Relaxed structures: PtPdTe2Se2

In PtPdTe2Se2, one Se atom in 8 was replaced by P or Cl. All runs used one cell of 24 atoms, in which the atoms and the lattice relaxed.

PtPdTe2Se2 (P21/c), relaxed in r2SCAN+rVV10:
{"group": "P2_1/c", "cell": {"a": 6.416, "b": 6.369, "c": 6.434, "beta": 94.55}, "sites": [["Pd", "2d", 0.5, 0, 0.5], ["Pt", "2a", 0, 0, 0], ["Se", "4e", 0.3607, 0.1394, 0.1375], ["Te", "4e", 0.1401, 0.6261, 0.1393]]}

PtPdTe2Se2 (P21/c), relaxed in rVV10:
{"group": "P2_1/c", "cell": {"a": 6.554, "b": 6.519, "c": 6.573, "beta": 94.08}, "sites": [["Pd", "2d", 0.5, 0, 0.5], ["Pt", "2a", 0, 0, 0], ["Se", "4e", 0.364, 0.1356, 0.1318], ["Te", "4e", 0.1386, 0.6262, 0.1378]]}

P substituting for Se in PtPdTe2Se2 (P21/c), 1 in 8, relaxed in r2SCAN+rVV10:
24
Lattice="6.169 -0.0312 6.1171 -6.4149 6.4158 0.3227 -6.3209 -6.3233 0.2913" pbc="T T T"
Pt 0.014 -0.034 0.049
Pd -3.192 -3.185 0.183
Te -5.514 -2.314 1.105
Se -4.133 0.961 1.055
Te -5.499 3.995 1.198
Se -10.428 0.932 1.406
Te -0.947 0.827 2.39
Se -2.321 4.066 2.374
Se -2.572 -2.473 2.65
Te -7.361 0.802 2.682
Pt -0.13 -3.221 3.225
Pd -3.284 0.019 3.335
Pd -3.327 -6.097 3.471
Pt -6.27 -3.149 3.514
P -4.007 -3.85 4.111
Te 0.734 -0.815 4.062
Se -4.223 2.342 4.302
Te -5.599 -0.722 4.385
Se 3.928 -0.955 5.339
Te -1.001 -4.033 5.595
Se -2.523 -0.808 5.645
Te -1.079 2.416 5.555
Pd -3.344 -3.156 6.386
Pt -0.218 0.033 6.402

P substituting for Se in PtPdTe2Se2 (P21/c), 1 in 8, relaxed in rVV10:
24
Lattice="6.3613 -0.0469 6.2939 -6.586 6.6145 0.2873 -6.4347 -6.463 0.2313" pbc="T T T"
Pt 0.015 -0.019 0.039
Se -4.213 0.954 1.039
Te -5.61 -2.364 1.08
Te -5.648 4.153 1.149
Se -10.64 1.012 1.281
Te -0.94 0.845 2.443
Se -2.504 4.052 2.542
Se -2.606 -2.51 2.691
Te -7.494 0.884 2.694
Pt -0.065 -3.291 3.272
Pd -3.334 0.027 3.412
Pd -3.358 -6.2 3.484
Pt -6.358 -3.225 3.555
P -4.055 -3.92 4.149
Te 0.774 -0.826 4.141
Se -4.127 2.556 4.193
Te -5.728 -0.711 4.406
Se 4.055 -0.95 5.479
Te -0.947 -4.105 5.703
Te -1.043 2.475 5.71
Se -2.557 -0.811 5.806
Pd 3.128 -3.278 6.405
Pd -3.384 -3.254 6.483
Pt -0.175 0.025 6.546

Cl substituting for Se in PtPdTe2Se2 (P21/c), 1 in 8, relaxed in r2SCAN+rVV10:
24
Lattice="6.1844 -0.032 6.0957 -6.4872 6.4196 0.3741 -6.3741 -6.3054 0.3277" pbc="T T T"
Pd -3.244 3.196 0.271
Pt -6.397 0.036 0.355
Se -4.133 0.901 1.15
Te -5.511 -2.361 1.195
Te -5.601 4.064 1.212
Se -10.621 1.033 1.519
Se -2.32 -2.218 2.373
Te -1.02 0.784 2.374
Se -2.398 4.071 2.448
Te -7.425 0.884 2.706
Pt -0.204 3.197 3.238
Pd -3.351 0.014 3.435
Pt -6.545 3.257 3.579
Pd -9.737 0.016 3.692
Te 0.764 -0.771 4.044
Cl -4.371 -3.923 4.445
Te -5.718 -0.699 4.419
Se -4.291 2.331 4.351
Se 3.896 -0.886 5.278
Te -1.099 -3.936 5.575
Te -1.133 2.386 5.62
Se -2.48 -0.894 5.667
Pt -0.199 -6.323 6.412
Pd -3.469 3.248 6.587

Cl substituting for Se in PtPdTe2Se2 (P21/c), 1 in 8, relaxed in rVV10:
24
Lattice="6.3271 -0.0201 6.2425 -6.5977 6.5548 0.3567 -6.5211 -6.4774 0.3223" pbc="T T T"
Pd -3.308 3.267 0.281
Pt -6.523 0.013 0.353
Se -4.174 0.875 1.115
Te -5.634 -2.444 1.21
Te -5.714 4.149 1.206
Se -10.801 0.992 1.468
Se -2.372 -2.282 2.427
Te -1.015 0.804 2.426
Se -2.5 4.12 2.57
Te -7.554 0.886 2.754
Pt -0.205 3.272 3.298
Pd -3.41 0.01 3.498
Pt -6.655 3.312 3.636
Pd -9.925 0 3.743
Te 0.78 -0.793 4.132
Se -4.302 2.414 4.362
Cl -4.429 -4.054 4.505
Te -5.829 -0.755 4.487
Se 3.952 -0.866 5.442
Te -1.115 -4.029 5.698
Te -1.115 2.432 5.745
Se -2.533 -0.91 5.812
Pt -0.209 -6.477 6.544
Pd -3.51 3.306 6.704
